Relaxed structures: SrZnO2

In SrZnO2 at 0.5 GPa, every O atom was replaced by Se or Te. Each began in the structure of SrZnO2, and the atoms and the lattice relaxed at 0.5 GPa within its symmetry.

SrZnSe2 (P3m1), at 0.5 GPa, relaxed in PBE (VASP):
{"group": "P3m1", "cell": {"a": 4.398, "c": 7.567}, "sites": [["Se", "1a", 0, 0, 0.3308], ["Se", "1b", "1/3", "2/3", 0.9125], ["Sr", "1b", "1/3", "2/3", 0.5104], ["Zn", "1a", 0, 0, 0.0068]]}

SrZnTe2 (P3m1), at 0.5 GPa, relaxed in PBE (VASP):
{"group": "P3m1", "cell": {"a": 4.657, "c": 8.277}, "sites": [["Sr", "1b", "1/3", "2/3", 0.5156], ["Te", "1a", 0, 0, 0.3276], ["Te", "1b", "1/3", "2/3", 0.911], ["Zn", "1a", 0, 0, 0.0064]]}
